Crystal record: MgGe2TiTe5 (P3m1)

The starting structure is that of Ge2Sb2Te5 (P-3m1), with Sb replaced by equal parts of Mg and Ti in one ordered arrangement.

How was it computed?
Structure relaxed by rev-vdW-DF2 in the program VASP. Also run on that structure: LAK (VASP).

Computing times, on virtual CPUs of a shared server
Method | k-points | One run
rev-vdW-DF2 (VASP) | 9×9×2 | 5.7 min on 8 CPUs
LAK (VASP) | 9×9×2 | 33 min on 6 CPUs
One run is the wall time to compute the 9-atom cell from scratch, at fixed geometry with those k-points, plus any analysis of its bands, orbitals and charges, which differs between methods.

The density of states is a broadened average over interpolated bands, and can be 20% or more from the value at the Fermi level itself. The spins were started parallel, and another order may lie lower.

Where are the atoms?
data_MgGe2TiTe5
_symmetry_space_group_name_H-M 'P3m1'
_symmetry_Int_Tables_number 156
_cell_length_a 4.073
_cell_length_b 4.073
_cell_length_c 17.282
_cell_angle_alpha 90
_cell_angle_beta 90
_cell_angle_gamma 120
loop_
_atom_site_label
_atom_site_fract_x
_atom_site_fract_y
_atom_site_fract_z
Mg1 0 0 0.6661
Ti1 0 0 0.3213
Ge1 0.3333 0.6667 0.8879
Ge2 0.6667 0.3333 0.1006
Te1 0 0 0.0098
Te2 0.6667 0.3333 0.7961
Te3 0.3333 0.6667 0.2248
Te4 0.3333 0.6667 0.5843
Te5 0.6667 0.3333 0.4092

What does the calculation predict?
Property | Method and value
Formation energy (eV/atom) | rev-vdW-DF2 gives −0.367
Spin moment per atom (μB) | rev-vdW-DF2 gives 0.03, LAK gives 0.03
Volume per atom (Å³) | rev-vdW-DF2 gives 27.59
Density of states at E_F (states/eV per atom) | rev-vdW-DF2 gives 0.41, LAK gives 0.32

It has no band gap in rev-vdW-DF2, and the states at the Fermi level are mainly Ti d and Te p.